Relaxed structures: In2GaN3

One point defect at a time was put into In2GaN3: Ga vacancy (site 1 of 2); In interstitial. The perfect cell has 36 atoms. Its lattice was held, and the atoms relaxed.

A neutral Ga vacancy (site 1 of 2) in In2GaN3 (P3m1), 36-atom cell, spin-polarized, relaxed in PBE (VASP):
{"group": "P31m", "cell": {"a": 5.995, "c": 16.942}, "sites": [["Ga", "1a", 0, 0, 0.4971], ["Ga", "2b", "1/3", "2/3", 0.1748], ["Ga", "2b", "1/3", "2/3", 0.4994], ["In", "1a", 0, 0, 0.8361], ["In", "2b", "1/3", "2/3", 0.8316], ["In", "3c", 0, 0.6597, 0.3353], ["In", "3c", 0, 0.661, 0.0079], ["In", "3c", 0, 0.6687, 0.6588], ["N", "1a", 0, 0, 0.307], ["N", "1a", 0, 0, 0.612], ["N", "1a", 0, 0, 0.9661], ["N", "2b", "1/3", "2/3", 0.2892], ["N", "2b", "1/3", "2/3", 0.6142], ["N", "2b", "1/3", "2/3", 0.958], ["N", "3c", 0, 0.5726, 0.1305], ["N", "3c", 0, 0.664, 0.4656], ["N", "3c", 0, 0.6699, 0.7866]]}

A neutral In interstitial in In2GaN3 (P3m1), 36-atom cell, spin-polarized, relaxed in PBE (VASP):
37
Lattice="0 5.9954 0 -5.1922 -2.9977 0 0 0 16.9419" pbc="T T T"
In -5.111 0.977 0.077
In -1.647 0.975 0.072
In -3.376 3.968 0.251
N -5.078 0.976 2.248
N -1.62 0.975 2.244
N -3.337 3.968 2.452
Ga -3.35 0.101 2.826
Ga -5.186 2.916 2.822
Ga -1.49 2.898 2.842
N -5.178 2.929 4.742
N -3.358 0.087 4.756
N -1.48 2.886 4.786
In -3.324 3.986 4.949
In -1.625 0.92 5.684
In -5.064 1.002 5.664
Ga -3.435 3.291 7.416
N -4.597 1.582 7.743
N -1.86 0.513 7.805
N -4.527 -1.383 8.195
In -1.229 2.659 8.453
Ga -3.511 0.189 8.611
Ga -0.384 -0.113 8.766
N -3.44 0.061 10.554
N -1.667 2.951 10.559
N -0.071 5.928 10.641
In -3.454 3.99 11.122
In -5.179 0.953 11.413
In -1.748 1.001 11.429
N -3.414 3.975 13.314
N -5.143 0.969 13.54
N -1.69 0.977 13.553
In -3.417 -0.082 14.211
In -5.098 2.998 14.19
In -1.731 3.004 14.204
N -5.073 2.994 16.345
N -3.381 -0.068 16.36
N -1.683 2.994 16.352
